Hf4Pt4TlInSb2 (I-4)

Hf4Pt4TlInSb2 was built from Hf2Pt2InSb (I-42d) by replacing 50% of the In by Al in an ordered pattern, then replacing Al by Tl.

Method
The geometry is from HSE06 (VASP, 450 eV cutoff) under symmetry constraints. Values from r2SCAN (VASP), the machine-learned potential PET-OMat-S and r2SCAN+rVV10 (VASP) follow a separate relaxation.

Computing times, on virtual CPUs of a shared Intel Xeon server
Method | k-points | One run
HSE06 (VASP) | 2×2×2 | 6.5 min on 12 CPUs
r2SCAN (VASP) | 6×6×6 | 2.8 min on 8 CPUs
r2SCAN+rVV10 (VASP) | 6×6×6 | 3.8 min on 8 CPUs
OFR2 (VASP) | 6×6×6 | 2.1 min on 4 CPUs
PET-OMat-S | n/a | under 1 s on 1 CPU
One run is the wall time to compute the 12-atom cell from scratch, at fixed geometry with those k-points, plus any analysis of its bands, orbitals and charges, which differs between methods. Semilocal runs correct the energies, forces and stresses of HSE06 (VASP) for a coarse k-mesh, and a single run's time leaves them out.

Spin-orbit coupling is left out of the properties listed below, though the crystal holds Pt, Sb and Tl. Optical values are for the mean permittivity over polarisations, from direct transitions, broadened by 0.1 eV or more, and lack excitons, local fields and phonons. They have a k-mesh of their own (8×8×8), which can leave them a few per cent off. For HSE06 they come from its own bands, often on a coarser mesh. The onset of absorption is not the band gap. In tests on known crystals, it was typically 23% too low in PBEsol and 8% too low in r2SCAN, but 9% too high with the hybrid HSE06. In tests on transparent crystals, the index at 589 nm was typically 11% too high in PBEsol and 6% too high in r2SCAN, and 3 or 4% off with the hybrid HSE06. In tests on known crystals, the index and extinction at 193 nm were typically 0.1 off, and at times 0.6. A method whose gap is too narrow can find absorption in a crystal that is really transparent at that wavelength. The HSE06 k-mesh is coarse, which can put its gap about 0.1 eV off.

Structure
The crystal is tetragonal (I-4). Its primitive cell in extended XYZ format, in Å:
12
Lattice="-3.1618 3.1618 6.3499 3.1618 -3.1618 6.3499 3.1618 3.1618 -6.3499" pbc="T T T"
Tl 0 3.162 3.175
In 0 0 0
Sb 3.162 0 3.175
Sb 0 0 6.35
Hf 0 3.162 6.279
Hf 0 3.162 0.071
Hf 0 0 9.59
Hf 0 0 3.11
Pt 1.603 1.513 4.779
Pt 4.675 1.558 1.571
Pt 1.558 1.649 -1.571
Pt -1.513 1.603 7.921

Properties
Property | HSE06 | r2SCAN | PET-OMat-S | r2SCAN+rVV10
Band gap (eV) | 1.18 | 0.97 | n/a | 0.97
Formation energy (eV/atom) | −1.057 | −0.978 | −0.834 | −0.968
Volume per atom (Å³) | 21.16 | 21.35 | 21.74 | 21.20
Onset of strong absorption (10 per μm), in eV | 2.16 | 1.85 | n/a | n/a
Reflectance at 589 nm (%) | 42.5 | 48.1 | n/a | n/a
Refractive index at 589 nm | 4.71 | 5.31 | n/a | n/a
Extinction coefficient at 193 nm | 1.96 | 2.59 | n/a | n/a

In HSE06 the gap is direct; the valence edge is mainly Hf d and Pt p; the conduction edge is mainly Pt d and Hf d.

Stability
At 0 K, PET-OMat-S finds no imaginary vibration at the zone centre.